Relaxed structures: Pb3CdS2Te2

In Pb3CdS2Te2, every Pb atom was replaced by Zn, Ge or Hg. Each began in the structure of Pb3CdS2Te2, and the atoms and the lattice relaxed within its symmetry.

Zn3CdS2Te2 (P4/mmm), unstable to distortion according to a learned potential, relaxed in PBE (VASP):
{"group": "P4/mmm", "cell": {"a": 4.014, "c": 10.921}, "sites": [["Cd", "1a", 0, 0, 0], ["S", "2g", 0, 0, 0.2622], ["Te", "1c", 0.5, 0.5, 0], ["Te", "1d", 0.5, 0.5, 0.5], ["Zn", "1b", 0, 0, 0.5], ["Zn", "2h", 0.5, 0.5, 0.2538]]}

Hg3CdS2Te2 (P4/mmm), held on the lattice of Pb3CdS2Te2, relaxed in PBE (VASP):
{"group": "P4/mmm", "cell": {"a": 4.363, "c": 12.613}, "sites": [["Cd", "1a", 0, 0, 0], ["Hg", "1b", 0, 0, 0.5], ["Hg", "2h", 0.5, 0.5, 0.2375], ["S", "2g", 0, 0, 0.2146], ["Te", "1c", 0.5, 0.5, 0], ["Te", "1d", 0.5, 0.5, 0.5]]}
